Ti3NbN4 (P4/mmm)

The starting structure is that of TiN (Fm-3m), with 1/4 of the Ti replaced by Nb in one ordered arrangement.

We optimised the atoms and lattice with plane-wave PBE in Quantum ESPRESSO, keeping the symmetry. For comparison we relaxed it with the machine-learned potential MACE-MPA-0.

Computing times, on virtual CPUs of a shared server
Method | k-points | One run
PBE (Quantum ESPRESSO) | 13×13×5 | 2.5 min on 4 CPUs
MACE-MPA-0 | n/a | under 1 s on 1 CPU
One run is the wall time to compute the 8-atom cell from scratch, at fixed geometry with those k-points, plus any analysis of its bands, orbitals and charges, which differs between methods.

The density of states is a broadened average over interpolated bands, and can be 20% or more from the value at the Fermi level itself.

data_Ti3NbN4
_symmetry_space_group_name_H-M 'P4/mmm'
_symmetry_Int_Tables_number 123
_cell_length_a 3.043
_cell_length_b 3.043
_cell_length_c 8.574
_cell_angle_alpha 90
_cell_angle_beta 90
_cell_angle_gamma 90
loop_
_atom_site_label
_atom_site_fract_x
_atom_site_fract_y
_atom_site_fract_z
N1 0 0 0
N2 0.5 0.5 0.2446
N3 0 0 0.5
Ti1 0 0 0.246
Ti2 0.5 0.5 0
Nb1 0.5 0.5 0.5

Property | PBE | MACE-MPA-0
Formation energy (eV/atom) | −1.550 | −1.571
Volume per atom (Å³) | 9.92 | 9.91
Bulk modulus (GPa) | n/a | 263
Density of states at E_F (states/eV per atom) | 0.43 | n/a
Highest phonon at Γ (cm⁻¹) | 578 | 522

It has no band gap in PBE, and the states at the Fermi level are mainly Ti d.

At 0 K, PBE finds no imaginary vibration at the zone centre.